Cubic Ca3PbO5 from first principles

Ca3PbO5 was derived from Sr3GeO5 (P-43m) by replacing Sr by Ca, then replacing Ge by Pb.

How was it computed?
We optimised the atoms and lattice with plane-wave r2SCAN in our DFT code, keeping the symmetry. For comparison we relaxed it with the hybrid HSE06 (VASP) and PBEsol (our DFT code).

Computing times, on virtual CPUs of a shared AMD EPYC server
Method | k-points | One run
r2SCAN (our DFT code) | 6×6×6 | 28 s on 1 CPU
PBEsol (our DFT code) | 6×6×6 | 23 s on 1 CPU
r2SCAN+rVV10 (our DFT code) | 6×6×6 | 16 s on 1 CPU
DD-RSH-CAM (VASP) | 3×3×3 | not given
HSE06 (VASP) | 3×3×3 | not given
One run is the wall time to compute the 9-atom cell from scratch, at fixed geometry with those k-points, plus any analysis of its bands, orbitals and charges, which differs between methods. One run of DD-RSH-CAM (VASP) leaves out the run for its permittivity. Semilocal runs correct the energies, forces and stresses of HSE06 (VASP) for a coarse k-mesh, and a single run's time leaves them out.

A machine-learned potential finds that this structure, once disturbed, distorts and gains at least 107 meV per atom. Spin-orbit coupling is left out of the properties listed below, though the crystal holds Pb. The HSE06 k-mesh is coarse, which can put its gap about 0.05 eV off.

Where are the atoms?
The crystal is cubic (P-43m). Its primitive cell in POSCAR format:
Ca3PbO5
1.0
5.2763 0 0
0 5.2763 0
0 0 5.2763
O Pb Ca
5 1 3
Direct
0.5 0.5 0.5
0.2247 0.2247 0.2247
0.2247 0.7753 0.7753
0.7753 0.7753 0.2247
0.7753 0.2247 0.7753
0 0 0
0 0.5 0.5
0.5 0 0.5
0.5 0.5 0

What does the calculation predict?
Band gap (eV): r2SCAN gives 0.79, HSE06 gives 1.64, PBEsol gives 0.49
Formation energy (eV/atom): r2SCAN gives −2.233, HSE06 gives −2.068, PBEsol gives −2.111
Volume per atom (Å³): r2SCAN gives 16.32, HSE06 gives 16.39, PBEsol gives 16.09
Harmonic-mean electron mass (m_e): r2SCAN gives 0.380, HSE06 gives 0.414, PBEsol gives 0.333
Harmonic-mean hole mass (m_e): r2SCAN gives 1.75, HSE06 gives 1.69, PBEsol gives 1.64

In r2SCAN the gap is indirect; the valence edge is mainly O p. The hybrid DD-RSH-CAM in the program VASP disagrees on the band gap, giving 2.07 eV.

What is known of its stability?
At 0 K, r2SCAN finds it unstable, with imaginary vibration at the zone centre (down to 61i cm⁻¹).